Relaxed structures: Cd2Zn2S3Se

One point defect at a time was put into Cd2Zn2S3Se: S vacancy (next to 2 Cd and 2 Zn); S vacancy (next to 4 Zn); Cd vacancy (next to 2 S and 2 Se). The perfect cell has 32 atoms. Its lattice was held, and the atoms relaxed.

Cd2Zn2S3Se (Pmm2), relaxed in LDA (GPAW):
{"group": "Pmm2", "cell": {"a": 3.912, "b": 3.936, "c": 11.288}, "sites": [["Cd", "1b", 0, 0.5, 0.5156], ["Cd", "1c", 0.5, 0, 0.248], ["S", "1a", 0, 0, 0.6492], ["S", "1d", 0.5, 0.5, 0.3812], ["S", "1d", 0.5, 0.5, 0.8681], ["Se", "1a", 0, 0, 0.1005], ["Zn", "1b", 0, 0.5, 0.9787], ["Zn", "1c", 0.5, 0, 0.7586]]}

Cd2Zn2S3Se (Pmm2), relaxed in PBE (CP2K):
{"group": "Pmm2", "cell": {"a": 4.046, "b": 4.072, "c": 11.657}, "sites": [["Cd", "1a", 0, 0, 0.5152], ["Cd", "1d", 0.5, 0.5, 0.2479], ["S", "1b", 0, 0.5, 0.6486], ["S", "1c", 0.5, 0, 0.3809], ["S", "1c", 0.5, 0, 0.8682], ["Se", "1b", 0, 0.5, 0.101], ["Zn", "1a", 0, 0, 0.9797], ["Zn", "1d", 0.5, 0.5, 0.7585]]}

A neutral S vacancy (next to 2 Cd and 2 Zn) in Cd2Zn2S3Se (Pmm2), 32-atom cell, relaxed in LDA (GPAW):
{"group": "Fmm2", "cell": {"a": 7.871, "b": 15.647, "c": 22.577}, "sites": [["Cd", "8b", 0.25, 0.25, 0.4984], ["Cd", "8c", 0, 0.121, 0.6213], ["Cd", "8c", 0, 0.1249, 0.1257], ["Cd", "8d", 0.1812, 0, 0.9774], ["S", "4a", 0, 0, 0.4338], ["S", "8c", 0, 0.246, 0.4298], ["S", "16e", 0.245, 0.1172, 0.0566], ["S", "16e", 0.2497, 0.1242, 0.8188], ["Se", "4a", 0, 0, 0.2016], ["Se", "4a", 0, 0, 0.6997], ["Se", "8c", 0, 0.2472, 0.6987], ["Zn", "8b", 0.25, 0.25, 0.2606], ["Zn", "8c", 0, 0.1196, 0.376], ["Zn", "8c", 0, 0.1388, 0.8699], ["Zn", "8d", 0.2477, 0, 0.7613]]}

A neutral Cd vacancy (next to 2 S and 2 Se) in Cd2Zn2S3Se (Pmm2), 32-atom cell, relaxed in LDA (GPAW):
{"group": "Fmm2", "cell": {"a": 7.871, "b": 15.647, "c": 22.577}, "sites": [["Cd", "4a", 0, 0, 0.7462], ["Cd", "8c", 0, 0.2374, 0.2522], ["Cd", "16e", 0.2477, 0.12, 0.6203], ["S", "8b", 0.25, 0.25, 0.1853], ["S", "8b", 0.25, 0.25, 0.4382], ["S", "8c", 0, 0.1255, 0.5505], ["S", "8c", 0, 0.1261, 0.0519], ["S", "8d", 0.232, 0, 0.1895], ["S", "8d", 0.2468, 0, 0.9414], ["Se", "8c", 0, 0.1018, 0.3205], ["Se", "8c", 0, 0.1287, 0.8224], ["Zn", "4a", 0, 0, 0.4959], ["Zn", "4a", 0, 0, 0.9982], ["Zn", "8c", 0, 0.2491, 0.9951], ["Zn", "16e", 0.245, 0.1231, 0.3834]]}

A neutral Cd vacancy (next to 2 S and 2 Se) in Cd2Zn2S3Se (Pmm2), 32-atom cell, relaxed in PBE (CP2K):
{"group": "Fmm2", "cell": {"a": 8.145, "b": 16.185, "c": 23.315}, "sites": [["Cd", "4a", 0, 0, 0.753], ["Cd", "8c", 0, 0.2377, 0.2484], ["Cd", "16e", 0.2465, 0.1211, 0.8807], ["S", "8b", 0.25, 0.25, 0.0612], ["S", "8b", 0.25, 0.25, 0.3149], ["S", "8c", 0, 0.1259, 0.4481], ["S", "8c", 0, 0.126, 0.9504], ["S", "8d", 0.24, 0, 0.3133], ["S", "8d", 0.2464, 0, 0.558], ["Se", "8c", 0, 0.1045, 0.1778], ["Se", "8c", 0, 0.1288, 0.6771], ["Zn", "4a", 0, 0, 0.0041], ["Zn", "4a", 0, 0, 0.5012], ["Zn", "8c", 0, 0.248, 0.5048], ["Zn", "16e", 0.2458, 0.1228, 0.1156]]}
